Computed properties of H2TaBiS6 (R3)

H2TaBiS6 was built from H2TaNbO6 (R3; itself made from LiNbO3 by substitution) by replacing O by S, then replacing Nb by Bi.

GPAW relaxed the cell in PBE+D3(BJ), with GPAW's PBE PAW data sets, plane waves to 550 eV, Gaussian smearing of 0.1 eV, D3(BJ) dispersion.

Computing times, on virtual CPUs of a shared server
Method | k-points | One run
PBE+D3(BJ) (GPAW) | 7×7×7 | 2.8 min on 6 CPUs
One run is the wall time to compute the 10-atom cell from scratch, at fixed geometry with those k-points, plus any analysis of its bands, orbitals and charges, which differs between methods.

A machine-learned potential finds that this structure, once disturbed, distorts and gains at least 258 meV per atom. The density of states is a broadened average over interpolated bands, and can be 20% or more from the value at the Fermi level itself. The formation energy's elemental references include the S8 molecule.

{"space_group": "R3 (No. 146, hexagonal axes)", "abc_angstrom": [6.116, 6.116, 15.979], "angles": [90, 90, 120], "sites": [["H", "3a", 0, 0, 0.4193], ["H", "3a", 0, 0, 0.5801], ["S", "9b", 0.0078, 0.3951, 0.2583], ["S", "9b", 0.0091, 0.6258, 0.0747], ["Bi", "3a", 0, 0, 0.1691], ["Ta", "3a", 0, 0, 0.8328]]}

Method | Formation energy (eV/atom) | Volume per atom (Å³) | Density of states at E_F (states/eV per atom)
PBE+D3(BJ) | −0.196 | 17.25 | 0.59

It has no band gap in PBE+D3(BJ), and the states at the Fermi level are mainly S p. Local-orbital LDA in the program SIESTA disagrees on the formation energy, giving −0.358 eV/atom.